Relaxed structures: CsHg2GaSe4

In CsHg2GaSe4, every Hg atom was replaced by Mg, Zn or Cd. Each began in the structure of CsHg2GaSe4, and the atoms and the lattice relaxed within its symmetry.

CsHg2GaSe4 (I222), relaxed in optB86b-vdW+U (VASP):
{"group": "I222", "cell": {"a": 6.74, "b": 8.337, "c": 9.029}, "sites": [["Cs", "2a", 0, 0, 0], ["Ga", "2c", 0, 0, 0.5], ["Hg", "4j", 0, 0.5, 0.1764], ["Se", "8k", 0.2002, 0.1783, 0.3457]]}

CsHg2GaSe4 (I222), relaxed in r2SCAN+D3(BJ)-ATM (our DFT code):
{"group": "I222", "cell": {"a": 6.687, "b": 8.368, "c": 9.142}, "sites": [["Cs", "2a", 0, 0, 0], ["Ga", "2c", 0, 0, 0.5], ["Hg", "4j", 0, 0.5, 0.1729], ["Se", "8k", 0.201, 0.1738, 0.3474]]}

CsHg2GaSe4 (I222), relaxed in TM (VASP):
{"group": "I222", "cell": {"a": 6.67, "b": 8.371, "c": 8.962}, "sites": [["Cs", "2a", 0, 0, 0], ["Ga", "2c", 0, 0, 0.5], ["Hg", "4j", 0, 0.5, 0.1736], ["Se", "8k", 0.2009, 0.1769, 0.3467]]}

CsMg2GaSe4 (I-42m), relaxed in PBEsol (our DFT code):
{"group": "I-42m", "cell": {"a": 6.935, "c": 9.308}, "sites": [["Cs", "2a", 0, 0, 0], ["Ga", "2b", 0, 0, 0.5], ["Mg", "4d", 0, 0.5, 0.25], ["Se", "8i", 0.1956, 0.1956, 0.3445]]}

CsMg2GaSe4 (I-42m), relaxed in optB86b-vdW+U (VASP):
{"group": "I-42m", "cell": {"a": 6.983, "c": 9.343}, "sites": [["Cs", "2a", 0, 0, 0], ["Ga", "2b", 0, 0, 0.5], ["Mg", "4d", 0, 0.5, 0.25], ["Se", "8i", 0.1959, 0.1959, 0.344]]}

CsMg2GaSe4 (I-42m), relaxed in r2SCAN+D3(BJ)-ATM (our DFT code):
{"group": "I-42m", "cell": {"a": 6.929, "c": 9.411}, "sites": [["Cs", "2a", 0, 0, 0], ["Ga", "2b", 0, 0, 0.5], ["Mg", "4d", 0, 0.5, 0.25], ["Se", "8i", 0.1946, 0.1946, 0.345]]}

CsMg2GaSe4 (I-42m), relaxed in TM (VASP):
{"group": "I-42m", "cell": {"a": 6.971, "c": 9.152}, "sites": [["Cs", "2a", 0, 0, 0], ["Ga", "2b", 0, 0, 0.5], ["Mg", "4d", 0, 0.5, 0.25], ["Se", "8i", 0.1954, 0.1954, 0.3433]]}

CsMg2GaSe4 (I-42m), relaxed in HSE06 (our DFT code):
{"group": "I-42m", "cell": {"a": 6.906, "c": 9.706}, "sites": [["Cs", "2a", 0, 0, 0], ["Ga", "2b", 0, 0, 0.5], ["Mg", "4d", 0, 0.5, 0.25], ["Se", "8i", 0.1941, 0.1941, 0.3463]]}

CsMg2GaSe4 (I-42m), relaxed in LDA (CP2K):
{"group": "I-42m", "cell": {"a": 6.955, "c": 9.074}, "sites": [["Cs", "2a", 0, 0, 0], ["Ga", "2b", 0, 0, 0.5], ["Mg", "4d", 0, 0.5, 0.25], ["Se", "8i", 0.1961, 0.1961, 0.345]]}

CsZn2GaSe4 (I222), unstable to distortion according to a learned potential, relaxed in PBEsol (our DFT code):
{"group": "I222", "cell": {"a": 6.364, "b": 8.254, "c": 8.988}, "sites": [["Cs", "2a", 0, 0, 0], ["Ga", "2c", 0, 0, 0.5], ["Se", "8k", 0.218, 0.1707, 0.3444], ["Zn", "4j", 0, 0.5, 0.1607]]}

CsZn2GaSe4 (I222), unstable to distortion according to a learned potential, relaxed in optB86b-vdW+U (VASP):
{"group": "I222", "cell": {"a": 6.401, "b": 8.239, "c": 8.954}, "sites": [["Cs", "2a", 0, 0, 0], ["Ga", "2c", 0, 0, 0.5], ["Se", "8k", 0.2195, 0.1723, 0.3436], ["Zn", "4j", 0, 0.5, 0.1667]]}

CsZn2GaSe4 (I222), unstable to distortion according to a learned potential, relaxed in r2SCAN+D3(BJ)-ATM (our DFT code):
{"group": "I222", "cell": {"a": 6.386, "b": 8.324, "c": 9.069}, "sites": [["Cs", "2a", 0, 0, 0], ["Ga", "2c", 0, 0, 0.5], ["Se", "8k", 0.2181, 0.1682, 0.3459], ["Zn", "4j", 0, 0.5, 0.1628]]}

CsZn2GaSe4 (I222), unstable to distortion according to a learned potential, relaxed in TM (VASP):
{"group": "I222", "cell": {"a": 6.378, "b": 8.303, "c": 8.87}, "sites": [["Cs", "2a", 0, 0, 0], ["Ga", "2c", 0, 0, 0.5], ["Se", "8k", 0.2184, 0.1716, 0.345], ["Zn", "4j", 0, 0.5, 0.1593]]}

CsZn2GaSe4 (I222), unstable to distortion according to a learned potential, relaxed in HSE06 (our DFT code):
{"group": "I222", "cell": {"a": 6.411, "b": 8.528, "c": 9.419}, "sites": [["Cs", "2a", 0, 0, 0], ["Ga", "2c", 0, 0, 0.5], ["Se", "8k", 0.2172, 0.1638, 0.3498], ["Zn", "4j", 0, 0.5, 0.1599]]}

CsZn2GaSe4 (I222), unstable to distortion according to a learned potential, relaxed in LDA (CP2K):
{"group": "I222", "cell": {"a": 6.353, "b": 8.058, "c": 8.771}, "sites": [["Cs", "2a", 0, 0, 0], ["Ga", "2c", 0, 0, 0.5], ["Se", "8k", 0.2171, 0.1743, 0.3419], ["Zn", "4j", 0, 0.5, 0.164]]}

CsCd2GaSe4 (I-42m), relaxed in PBEsol (our DFT code):
{"group": "I-42m", "cell": {"a": 7.049, "c": 9.272}, "sites": [["Cd", "4d", 0, 0.5, 0.25], ["Cs", "2a", 0, 0, 0], ["Ga", "2b", 0, 0, 0.5], ["Se", "8i", 0.1955, 0.1955, 0.3498]]}

CsCd2GaSe4 (I-42m), relaxed in optB86b-vdW+U (VASP):
{"group": "I-42m", "cell": {"a": 7.188, "c": 9.074}, "sites": [["Cd", "4d", 0, 0.5, 0.25], ["Cs", "2a", 0, 0, 0], ["Ga", "2b", 0, 0, 0.5], ["Se", "8i", 0.196, 0.196, 0.3502]]}

CsCd2GaSe4 (I-42m), relaxed in r2SCAN+D3(BJ)-ATM (our DFT code):
{"group": "I-42m", "cell": {"a": 7.099, "c": 9.238}, "sites": [["Cd", "4d", 0, 0.5, 0.25], ["Cs", "2a", 0, 0, 0], ["Ga", "2b", 0, 0, 0.5], ["Se", "8i", 0.1944, 0.1944, 0.3505]]}

CsCd2GaSe4 (I-42m), relaxed in TM (VASP):
{"group": "I-42m", "cell": {"a": 7.159, "c": 8.895}, "sites": [["Cd", "4d", 0, 0.5, 0.25], ["Cs", "2a", 0, 0, 0], ["Ga", "2b", 0, 0, 0.5], ["Se", "8i", 0.1956, 0.1956, 0.3492]]}

CsCd2GaSe4 (I-42m), relaxed in HSE06 (our DFT code):
{"group": "I-42m", "cell": {"a": 7.05, "c": 9.714}, "sites": [["Cd", "4d", 0, 0.5, 0.25], ["Cs", "2a", 0, 0, 0], ["Ga", "2b", 0, 0, 0.5], ["Se", "8i", 0.1938, 0.1938, 0.3525]]}

CsCd2GaSe4 (I-42m), relaxed in LDA (CP2K):
{"group": "I-42m", "cell": {"a": 7.05, "c": 8.993}, "sites": [["Cd", "4d", 0, 0.5, 0.25], ["Cs", "2a", 0, 0, 0], ["Ga", "2b", 0, 0, 0.5], ["Se", "8i", 0.1962, 0.1962, 0.3494]]}
